Relaxed structures: Os3Sn15O14

One point defect at a time was put into Os3Sn15O14: O vacancy (site 6 of 10); Sn vacancy (site 5 of 11); Cu interstitial. The perfect cell has 32 atoms. Its lattice was held, and the atoms relaxed.

A neutral O vacancy (site 6 of 10) in Os3Sn15O14 (Cm), 32-atom cell, relaxed in r2SCAN:
31
Lattice="0 -7.1276 0 6.2279 3.5638 0.0006 -4.1217 0 12.3435" pbc="T T T"
O 0.488 0 0.127
Os 2.467 -3.564 0.417
Sn 0.006 -3.564 1.266
Sn 3.354 -1.834 2.123
Sn 3.354 1.834 2.123
O -0.707 -5.357 2.168
O -0.707 -1.771 2.168
Sn 0.42 0 2.18
Os 2.481 0 3.787
O 0.428 -3.564 4.633
Sn 4.502 -3.564 4.735
Sn -1.567 -3.564 5.227
Sn 1.386 -5.288 5.275
Sn 1.386 -1.839 5.275
O -0.778 -5.612 5.75
O -0.778 -1.516 5.75
O 2.778 -3.564 5.839
O -1.406 -3.564 7.282
O 1.321 -1.984 7.32
O 1.321 1.984 7.32
Sn -0.57 -5.26 8.14
Sn 2.409 -3.564 8.117
Sn -0.57 -1.867 8.14
O 0.367 -3.564 9.217
Os -1.654 0 9.515
O 1.534 -1.707 10.821
O 1.534 1.707 10.821
Sn -2.627 -5.45 11.226
Sn -2.627 -1.677 11.226
Sn 0.37 0 11.209
Sn 0.58 -3.564 11.334

A neutral O vacancy (site 6 of 10) in Os3Sn15O14 (Cm), 32-atom cell, relaxed in PBEsol:
31
Lattice="0 -7.1212 0 6.2221 3.5606 0.0028 -4.1134 0 12.295" pbc="T T T"
O 0.488 0 0.125
Os 2.464 -3.561 0.417
Sn 0.016 -3.561 1.281
Sn 3.351 -1.821 2.102
Sn 3.351 1.821 2.102
O -0.701 -5.35 2.19
O -0.701 -1.771 2.19
Sn 0.427 0 2.184
Os 2.49 0 3.767
O 0.437 -3.561 4.576
Sn 4.505 -3.561 4.694
Sn 1.399 -5.283 5.246
Sn -1.558 -3.561 5.192
Sn 1.399 -1.838 5.246
O -0.77 -5.604 5.73
O -0.77 -1.517 5.73
O 2.776 -3.561 5.813
O -1.426 -3.561 7.256
O 1.334 -1.962 7.299
O 1.334 1.962 7.299
Sn -0.574 -5.265 8.1
Sn 2.401 -3.561 8.104
Sn -0.574 -1.856 8.1
O 0.368 -3.561 9.179
Os -1.656 0 9.485
O 1.529 -1.698 10.775
O 1.529 1.698 10.775
Sn -2.624 -5.441 11.185
Sn -2.624 -1.68 11.185
Sn 0.35 0 11.186
Sn 0.577 -3.561 11.299

A neutral Sn vacancy (site 5 of 11) in Os3Sn15O14 (Cm), 32-atom cell, spin-polarized, relaxed in r2SCAN:
31
Lattice="0 -7.1276 0 6.2279 3.5638 0.0006 -4.1217 0 12.3435" pbc="T T T"
O 0.881 0 0.296
Os 2.529 -3.564 0.37
O 4.378 0 0.655
Sn 0.164 -3.564 1.356
Sn 3.472 -1.673 1.984
Sn 3.472 1.673 1.984
O -0.597 -5.329 2.139
O -0.597 -1.799 2.139
Sn 0.457 0 2.284
Os 2.518 0 3.802
O 0.458 -3.564 4.608
Sn 4.557 -3.564 4.714
Sn -1.535 -3.564 5.169
Sn 1.477 -5.259 5.321
Sn 1.477 -1.868 5.321
O 2.796 -3.564 5.735
O -0.78 -5.597 5.771
O -0.78 -1.531 5.771
O -1.638 -3.564 7.216
O 1.257 -1.998 7.356
O 1.257 1.998 7.356
Sn -0.718 -5.219 8.059
Sn -0.718 -1.909 8.059
Sn 2.096 -3.564 8.459
O 0.125 -3.564 9.127
Os -1.74 0 9.477
O 1.596 -1.559 10.933
Sn 0.4 0 10.853
O 1.596 1.559 10.933
Sn -2.738 -5.532 11.327
Sn -2.738 -1.596 11.327

A neutral Sn vacancy (site 5 of 11) in Os3Sn15O14 (Cm), 32-atom cell, spin-polarized, relaxed in PBEsol (doubtful):
31
Lattice="0 -7.1212 0 6.2221 3.5606 0.0028 -4.1134 0 12.295" pbc="T T T"
O 0.843 0 0.306
Os 2.494 -3.561 0.411
O 4.417 0 0.645
Sn 0.188 -3.561 1.451
Sn 3.459 -1.666 1.978
Sn 3.459 1.666 1.978
O -0.613 -5.327 2.189
O -0.613 -1.794 2.189
Sn 0.456 0 2.296
Os 2.519 0 3.791
O 0.477 -3.561 4.532
Sn 4.555 -3.561 4.67
Sn -1.52 -3.561 5.127
Sn 1.489 -1.866 5.313
Sn 1.489 1.866 5.313
O -0.764 -5.588 5.734
O 2.801 -3.561 5.708
O -0.764 -1.533 5.734
O -1.659 -3.561 7.18
O 1.256 -2.005 7.349
O 1.256 2.005 7.349
Sn -0.729 -5.229 8.017
Sn -0.729 -1.892 8.017
Sn 2.06 -3.561 8.531
O 0.064 -3.561 9.129
Os -1.731 0 9.458
O 1.632 -1.582 10.73
O 1.632 1.582 10.73
Sn 0.44 0 10.782
Sn -2.718 -5.518 11.294
Sn -2.718 -1.603 11.294

A neutral Cu interstitial in Os3Sn15O14 (Cm), 32-atom cell, relaxed in r2SCAN:
33
Lattice="0 -7.1276 0 6.2279 3.5638 0.0006 -4.1217 0 12.3435" pbc="T T T"
O 0.507 0 0.174
Os 2.483 -3.564 0.447
O 4.435 0 0.712
Sn 0.191 -3.564 1.635
Sn 3.451 -1.696 2.006
Sn 3.451 1.696 2.006
O -0.656 -5.37 2.324
O -0.656 -1.758 2.324
Sn 0.438 0 2.257
Os 2.507 0 3.823
O 0.442 -3.564 4.666
Sn 4.473 -3.564 4.803
Sn -1.566 -3.564 5.203
Sn 1.414 -5.298 5.284
Sn 1.414 -1.829 5.284
O -0.762 -5.572 5.865
O -0.762 -1.556 5.865
O 2.704 -3.564 5.977
O -1.702 -3.564 7.355
O 1.392 -1.772 7.422
O 1.392 1.772 7.422
Cu 2.48 0 7.55
Sn -0.651 -5.287 8.101
Sn -0.651 -1.841 8.101
Sn 2.337 -3.564 8.175
O 0.335 -3.564 9.084
Os -1.72 0 9.514
O 1.517 -1.674 10.904
O 1.517 1.674 10.904
Sn 0.355 0 10.99
Sn -2.632 -5.445 11.291
Sn -2.632 -1.682 11.291
Sn 0.579 -3.564 11.393

A neutral Cu interstitial in Os3Sn15O14 (Cm), 32-atom cell, relaxed in PBEsol:
33
Lattice="0 -7.1212 0 6.2221 3.5606 0.0028 -4.1134 0 12.295" pbc="T T T"
O 0.506 0 0.17
Os 2.481 -3.561 0.46
O 4.435 0 0.742
Sn 0.213 -3.561 1.687
Sn 3.45 -1.695 2.004
Sn 3.45 1.695 2.004
Sn 0.459 0 2.248
O -0.653 -5.375 2.357
O -0.653 -1.746 2.357
Os 2.513 0 3.806
O 0.453 -3.561 4.553
Sn 4.463 -3.561 4.754
Sn -1.553 -3.561 5.168
Sn 1.417 -5.294 5.256
Sn 1.417 -1.827 5.256
O -0.749 -5.554 5.829
O -0.749 -1.567 5.829
O 2.686 -3.561 5.952
O -1.729 -3.561 7.329
O 1.403 -1.749 7.407
O 1.403 1.749 7.407
Cu 2.474 0 7.455
Sn -0.656 -5.288 8.071
Sn -0.656 -1.833 8.071
Sn 2.334 -3.561 8.156
O 0.326 -3.561 9.056
Os -1.722 0 9.49
O 1.519 -1.674 10.854
O 1.519 1.674 10.854
Sn 0.352 0 10.962
Sn -2.625 -5.435 11.255
Sn 0.571 -3.561 11.349
Sn -2.625 -1.687 11.255
